Relaxed structures: MgZnO2

One point defect at a time was put into MgZnO2: O vacancy (next to 4 Mg and 2 Zn); Zn vacancy; F interstitial. The perfect cell has 32 atoms. Its lattice was held, and the atoms relaxed.

A neutral O vacancy (next to 4 Mg and 2 Zn) in MgZnO2 (P4/mmm), 32-atom cell, relaxed in PBEsol:
{"group": "I4/mmm", "cell": {"a": 8.49, "c": 8.472}, "sites": [["Mg", "8i", 0, 0.2578, 0], ["Mg", "8j", 0, 0.2446, 0.5], ["O", "2b", 0, 0, 0.5], ["O", "4c", 0, 0.5, 0], ["O", "8h", 0.2497, 0.2497, 0], ["O", "16n", 0, 0.251, 0.2491], ["Zn", "4d", 0, 0.5, 0.25], ["Zn", "4e", 0, 0, 0.2256], ["Zn", "8f", 0.25, 0.25, 0.25]]}

A neutral Zn vacancy in MgZnO2 (P4/mmm), 32-atom cell, spin-polarized, relaxed in PBEsol:
{"group": "I4/mmm", "cell": {"a": 8.49, "c": 8.472}, "sites": [["Mg", "16n", 0, 0.2465, 0.2474], ["O", "4d", 0, 0.5, 0.25], ["O", "4e", 0, 0, 0.2675], ["O", "8f", 0.25, 0.25, 0.25], ["O", "8i", 0, 0.266, 0], ["O", "8j", 0, 0.2511, 0.5], ["Zn", "2b", 0, 0, 0.5], ["Zn", "4c", 0, 0.5, 0], ["Zn", "8h", 0.2447, 0.2447, 0]]}

A neutral F interstitial in MgZnO2 (P4/mmm), 32-atom cell, spin-polarized, relaxed in PBEsol:
33
Lattice="4.2449 -4.2449 4.2359 4.2449 4.2449 4.2359 -4.2449 4.2449 4.2359" pbc="T T T"
O 2.075 -2.06 2.095
O 0.043 0.13 2.196
Mg 4.251 -4.033 4.244
Mg 2.131 -2.05 4.233
Mg 0.013 0.071 4.239
O 2.134 0.08 4.238
Mg -1.988 2.185 4.228
O -0.001 2.18 4.232
Mg 1.975 2.181 4.244
F 3.684 2.747 4.771
O 2.284 -2.026 6.265
O 4.246 0.112 6.331
O -0.032 4.148 6.265
Zn 4.276 -2.06 6.352
O 6.359 -2.052 6.379
O -0.006 0.073 6.379
Zn 2.132 0.051 6.357
Zn 6.352 0.08 6.351
O 2.057 2.144 6.432
Zn 0.002 2.156 6.352
Zn -2.109 4.3 6.357
Zn 2.101 4.331 6.367
Zn 4.263 2.169 6.532
O 0.525 5.907 7.86
O 6.277 0.155 8.444
O 2.107 0.053 8.474
Mg 4.237 0.056 8.468
O 0.007 2.187 8.467
Mg 2.116 2.174 8.475
O 4.248 2.184 8.512
Mg 0.001 4.175 8.464
O 2.224 4.207 8.5
Zn 4.18 2.252 10.453
